Relaxed structures: Li3NbS2Se2

The S and Se atoms of Li3NbS2Se2 were arranged in different patterns on the sites that they share. All patterns used one cell of 16 atoms with 8 of these sites, and the atoms and the lattice relaxed.

Li3NbS2Se2 (Cmm2), relaxed in PBEsol (GPAW):
{"group": "Cmm2", "cell": {"a": 8.452, "b": 8.866, "c": 6.128}, "sites": [["Li", "2a", 0, 0, 0.9929], ["Li", "4c", 0.25, 0.25, 0.5112], ["Nb", "2a", 0, 0, 0.4991], ["S", "4e", 0, 0.2073, 0.7154], ["Se", "4d", 0.2329, 0, 0.2767]]}
